Relaxed structures: Pb2HgSe3

Hydrostatic pressure was applied to Pb2HgSe3. The atoms and the lattice relaxed at each pressure.

Pb2HgSe3 (P-3m1), unstable to distortion according to a learned potential, relaxed in AM05 (VASP):
{"group": "P-3m1", "cell": {"a": 4.254, "c": 10.218}, "sites": [["Hg", "1b", 0, 0, 0.5], ["Pb", "2d", "1/3", "2/3", 0.8246], ["Se", "1a", 0, 0, 0], ["Se", "2d", "1/3", "2/3", 0.3514]]}

Pb2HgSe3 (P-3m1), at 1.5 GPa, relaxed in PBE (GPAW):
{"group": "P-3m1", "cell": {"a": 4.28, "c": 10.293}, "sites": [["Hg", "1b", 0, 0, 0.5], ["Pb", "2d", "1/3", "2/3", 0.8252], ["Se", "1a", 0, 0, 0], ["Se", "2d", "1/3", "2/3", 0.35]]}

Pb2HgSe3 (P-3m1), at 3 GPa, relaxed in PBE (GPAW):
{"group": "P-3m1", "cell": {"a": 4.247, "c": 10.191}, "sites": [["Hg", "1b", 0, 0, 0.5], ["Pb", "2d", "1/3", "2/3", 0.8252], ["Se", "1a", 0, 0, 0], ["Se", "2d", "1/3", "2/3", 0.3501]]}

Pb2HgSe3 (P-3m1), at 6 GPa, relaxed in PBE (GPAW):
{"group": "P-3m1", "cell": {"a": 4.195, "c": 10.008}, "sites": [["Hg", "1b", 0, 0, 0.5], ["Pb", "2d", "1/3", "2/3", 0.8252], ["Se", "1a", 0, 0, 0], ["Se", "2d", "1/3", "2/3", 0.3502]]}

Pb2HgSe3 (P-3m1), at 6 GPa, relaxed in AM05 (VASP):
{"group": "P-3m1", "cell": {"a": 4.148, "c": 9.834}, "sites": [["Hg", "1b", 0, 0, 0.5], ["Pb", "2d", "1/3", "2/3", 0.8247], ["Se", "1a", 0, 0, 0], ["Se", "2d", "1/3", "2/3", 0.3514]]}
